Sm2CoGa8 (P4/mmm)

The starting structure is Materials Project mp-1101871.

VASP relaxed the atoms and the lattice in PBE, with PBE PAW potentials (Co, Ga_d, Sm_3), a 520 eV cutoff, Gaussian smearing of 0.1 eV and 6×6×3 k-points along the computed cell's own vectors. The spins are collinear and spin–orbit coupling is left out, so no moment has an orbital part. An atom's moment is the part within a sphere round it, so the atoms' moments needn't add up to the cell's.

Computing times, on virtual CPUs of a shared server
Method | k-points | Work | Runs | Total CPU time
PBE (VASP) | 6×6×3 | 1 cell of 11 atoms, relaxed | 7 | 4.8 h
A total includes any relaxation, mostly from another method's geometry, and further runs for band edges, spin states, other properties or references, whose cells and meshes can differ.

The 4f electrons of Sm are frozen in the core, as in Sm³⁺, so no computed moment includes theirs. By Hund's rules the free ion has 0.71 μB, from spin and orbit together, and a crystal's field can lower that. The PBE formation energy is against the pure elements, each relaxed by the same method, and has no fitted corrections. In a test on known compounds, such values lay typically 0.05 eV per atom from measured enthalpies, and over 0.18 in one case of ten. It doesn't show whether the crystal is stable against other compounds.

Net spin moment of the 11-atom cell, without the 4f electrons of Sm: PBE gives 0.00 μB
Formation energy: PBE gives −0.483 eV/atom
Volume: PBE gives 18.84 Å³ per atom

In PBE the state given has no atom with a moment of 0.1 μB or more, and no gap or one of under 0.1 eV. Its spins started with sizes of 2.5 μB on Co. The crystal was first relaxed from a start with parallel spins, and two other patterns of signs were then tried at that geometry. Both ended with much the same moments as the first. An order that wasn't tried may lie lower. The relaxation kept the symmetry of the atoms and their starting spins. Any distortions of under 0.02 Å were then averaged out.

The crystal is tetragonal (P4/mmm). Its 11-atom cell in JSON:
{"lattice_angstrom": [[4.2869, 0.0, 0.0], [0.0, 4.2869, 0.0], [0.0, 0.0, 11.278]], "species": ["Co", "Ga", "Ga", "Ga", "Ga", "Ga", "Ga", "Ga", "Ga", "Sm", "Sm"], "fractional": [[0.0, 0.0, 0.0], [0.5, 0.0, 0.8862], [0.0, 0.5, 0.8862], [0.5, 0.0, 0.1138], [0.0, 0.5, 0.1138], [0.5, 0.0, 0.5], [0.0, 0.5, 0.5], [0.5, 0.5, 0.6945], [0.5, 0.5, 0.3055], [0.0, 0.0, 0.6957], [0.0, 0.0, 0.3043]]}

Spin moments in μB, without the 4f electrons of Sm, in the same order of atoms:
PBE: 0.00 0.00 0.00 0.00 0.00 0.00 0.00 0.00 0.00 0.00 0.00